Computed properties of Ca4BiS2Cl (I4/mmm)

Ca4BiS2Cl was modelled from Ca4AsS2Cl (I4/mmm) by replacing As by Bi.

Method
The geometry is from HSE06 (VASP, 450 eV cutoff) under symmetry constraints. Values from r2SCAN (VASP), the machine-learned potential PET-OMAD-S and OFR2 (VASP) follow a separate relaxation.

Computing times, on virtual CPUs of a shared Intel Xeon server
Method | k-points | One run
HSE06 (VASP) | 2×2×2 | not given
r2SCAN (VASP) | 6×6×6 | not given
OFR2 (VASP) | 6×6×6 | not given
TASK (GPAW) | 6×6×6 | 9.1 min on 4 CPUs
TPSSh (VASP) | 3×3×3 | not given
PET-OMAD-S | n/a | under 1 s on 1 CPU
One run is the wall time to compute the 8-atom cell from scratch, at fixed geometry with those k-points, plus any analysis of its bands, orbitals and charges, which differs between methods. Semilocal runs correct the energies, forces and stresses of HSE06 (VASP) and TPSSh (VASP) for a coarse k-mesh, and a single run's time leaves them out.

Spin-orbit coupling is left out of the properties listed below, though the crystal holds Bi. The formation energy's elemental references include the S8 molecule. OFR2 is an orbital-free form of r2SCAN, made for metals, which takes the density's Laplacian in place of the kinetic energy density. OFR2 typically makes a semiconductor's gap 1.0 eV too narrow. The HSE06 k-mesh is coarse, which can put its gap about 0.1 eV off.

Structure
The crystal is tetragonal (I4/mmm). Its primitive cell in extended XYZ format, in Å:
8
Lattice="-2.9895 2.9895 5.9723 2.9895 -2.9895 5.9723 2.9895 2.9895 -5.9723" pbc="T T T"
S 0 2.99 2.986
S 2.99 0 2.986
Cl 0 0 5.972
Ca 0 2.99 0
Ca 2.99 0 0
Ca 0 0 3.018
Ca 0 0 8.927
Bi 0 0 0

Stability
At 0 K, PBEsol in the program GPAW finds no imaginary vibration at the zone centre.

Properties
Property | HSE06 | r2SCAN | PET-OMAD-S | OFR2
Band gap (eV) | 1.95 | 1.48 | n/a | 1.27
Formation energy (eV/atom) | −1.826 | −1.967 | −1.746 | n/a
Volume per atom (Å³) | 26.69 | 26.60 | 25.65 | 25.63
Bulk modulus (GPa) | 44 | 46 | 47 | n/a
Harmonic-mean hole mass (m_e) | n/a | 0.42 | n/a | 0.40
Shear modulus (GPa) | 29 | 30 | 28 | n/a
Debye temperature from elasticity (K) | 313 | 319 | 306 | n/a
Highest TO phonon at Γ (cm⁻¹) | n/a | n/a | 255 | n/a

In HSE06 the gap is nearly direct; the valence edge is mainly Bi p; the conduction edge is mainly Ca d.